Relaxed structures: SnBiSbTe4

In SnBiSbTe4, every Sb atom was replaced by Sc, V, Ga or In. Each began in the structure of SnBiSbTe4, and the atoms and the lattice relaxed within its symmetry.

SnBiSbTe4 (R3m), relaxed in rev-vdW-DF2 (VASP):
{"group": "R3m", "cell": {"a": 4.407, "c": 41.597}, "sites": [["Bi", "3a", 0, 0, 0.5728], ["Sb", "3a", 0, 0, 0.4267], ["Sn", "3a", 0, 0, 0.0011], ["Te", "3a", 0, 0, 0.1333], ["Te", "3a", 0, 0, 0.289], ["Te", "3a", 0, 0, 0.7128], ["Te", "3a", 0, 0, 0.8643]]}

SnBiGaTe4 (R3m), held on the lattice of SnBiSbTe4, relaxed in rev-vdW-DF2 (VASP):
{"group": "R3m", "cell": {"a": 4.407, "c": 41.699}, "sites": [["Bi", "3a", 0, 0, 0.4262], ["Ga", "3a", 0, 0, 0.5726], ["Sn", "3a", 0, 0, 0.9961], ["Te", "3a", 0, 0, 0.135], ["Te", "3a", 0, 0, 0.286], ["Te", "3a", 0, 0, 0.709], ["Te", "3a", 0, 0, 0.8751]]}
